Relaxed structures: Fe5Co3Pt2

Biaxial strain was applied to Fe5Co3Pt2 in the (001) plane. Positive strain is tensile. Indices refer to the conventional cell of the ordered crystal (P4/mmm). The atoms and the rest of the lattice relaxed, so that the only stress is the imposed one.

Fe5Co3Pt2 (P4/mmm), -1% biaxial strain in the (001) plane, spin-polarized, relaxed in PBEsol (VASP):
{"group": "P4/mmm", "cell": {"a": 2.703, "c": 16.266}, "sites": [["Co", "1d", 0.5, 0.5, 0.5], ["Co", "2h", 0.5, 0.5, 0.3221], ["Fe", "1a", 0, 0, 0], ["Fe", "2g", 0, 0, 0.2271], ["Fe", "2g", 0, 0, 0.4096], ["Pt", "2h", 0.5, 0.5, 0.1137]]}

Fe5Co3Pt2 (P4/mmm), -2% biaxial strain in the (001) plane, spin-polarized, relaxed in PBEsol (VASP):
{"group": "P4/mmm", "cell": {"a": 2.675, "c": 16.482}, "sites": [["Co", "1d", 0.5, 0.5, 0.5], ["Co", "2h", 0.5, 0.5, 0.3221], ["Fe", "1a", 0, 0, 0], ["Fe", "2g", 0, 0, 0.2265], ["Fe", "2g", 0, 0, 0.4096], ["Pt", "2h", 0.5, 0.5, 0.1132]]}

Fe5Co3Pt2 (P4/mmm), -3% biaxial strain in the (001) plane, spin-polarized, relaxed in PBEsol (VASP):
{"group": "P4/mmm", "cell": {"a": 2.648, "c": 16.707}, "sites": [["Co", "1d", 0.5, 0.5, 0.5], ["Co", "2h", 0.5, 0.5, 0.3215], ["Fe", "1a", 0, 0, 0], ["Fe", "2g", 0, 0, 0.2256], ["Fe", "2g", 0, 0, 0.4094], ["Pt", "2h", 0.5, 0.5, 0.1127]]}

Fe5Co3Pt2 (P4/mmm), -3% biaxial strain in the (001) plane, other dimensions held, spin-polarized, relaxed in PBEsol (VASP):
{"group": "P4/mmm", "cell": {"a": 2.648, "c": 16.043}, "sites": [["Co", "1d", 0.5, 0.5, 0.5], ["Co", "2h", 0.5, 0.5, 0.3218], ["Fe", "1a", 0, 0, 0], ["Fe", "2g", 0, 0, 0.2268], ["Fe", "2g", 0, 0, 0.4095], ["Pt", "2h", 0.5, 0.5, 0.1132]]}
